Relaxed structures: Mo3RuNi2Si3

Biaxial strain was applied to Mo3RuNi2Si3 in the (0001) plane. Positive strain is tensile. Indices refer to the conventional cell of the ordered crystal (P3m1). The atoms and the rest of the lattice relaxed, so that the only stress is the imposed one.

Mo3RuNi2Si3 (P3m1), -0.5% biaxial strain in the (0001) plane, relaxed in PBE (VASP):
{"group": "P3m1", "cell": {"a": 3.935, "c": 10.148}, "sites": [["Mo", "1a", 0, 0, 0.7542], ["Mo", "1c", "2/3", "1/3", 0.4149], ["Mo", "1c", "2/3", "1/3", 0.9158], ["Ni", "1a", 0, 0, 0.0168], ["Ni", "1c", "2/3", "1/3", 0.653], ["Ru", "1b", "1/3", "2/3", 0.3316], ["Si", "1a", 0, 0, 0.2452], ["Si", "1b", "1/3", "2/3", 0.083], ["Si", "1b", "1/3", "2/3", 0.5855]]}

Mo3RuNi2Si3 (P3m1), +0.5% biaxial strain in the (0001) plane, relaxed in PBE (VASP):
{"group": "P3m1", "cell": {"a": 3.975, "c": 10.061}, "sites": [["Mo", "1a", 0, 0, 0.7531], ["Mo", "1c", "2/3", "1/3", 0.4137], ["Mo", "1c", "2/3", "1/3", 0.9165], ["Ni", "1a", 0, 0, 0.0166], ["Ni", "1c", "2/3", "1/3", 0.6534], ["Ru", "1b", "1/3", "2/3", 0.3318], ["Si", "1a", 0, 0, 0.2475], ["Si", "1b", "1/3", "2/3", 0.081], ["Si", "1b", "1/3", "2/3", 0.5866]]}

Mo3RuNi2Si3 (P3m1), +1% biaxial strain in the (0001) plane, relaxed in PBE (VASP):
{"group": "P3m1", "cell": {"a": 3.995, "c": 10.02}, "sites": [["Mo", "1a", 0, 0, 0.7526], ["Mo", "1c", "2/3", "1/3", 0.4131], ["Mo", "1c", "2/3", "1/3", 0.9169], ["Ni", "1a", 0, 0, 0.0164], ["Ni", "1c", "2/3", "1/3", 0.6536], ["Ru", "1b", "1/3", "2/3", 0.3319], ["Si", "1a", 0, 0, 0.2485], ["Si", "1b", "1/3", "2/3", 0.0799], ["Si", "1b", "1/3", "2/3", 0.5871]]}

Mo3RuNi2Si3 (P3m1), +1% biaxial strain in the (0001) plane, other dimensions held, relaxed in PBE (VASP):
{"group": "P3m1", "cell": {"a": 3.995, "c": 10.104}, "sites": [["Mo", "1a", 0, 0, 0.7531], ["Mo", "1c", "2/3", "1/3", 0.4134], ["Mo", "1c", "2/3", "1/3", 0.9164], ["Ni", "1a", 0, 0, 0.0165], ["Ni", "1c", "2/3", "1/3", 0.6534], ["Ru", "1b", "1/3", "2/3", 0.332], ["Si", "1a", 0, 0, 0.2481], ["Si", "1b", "1/3", "2/3", 0.0807], ["Si", "1b", "1/3", "2/3", 0.5865]]}
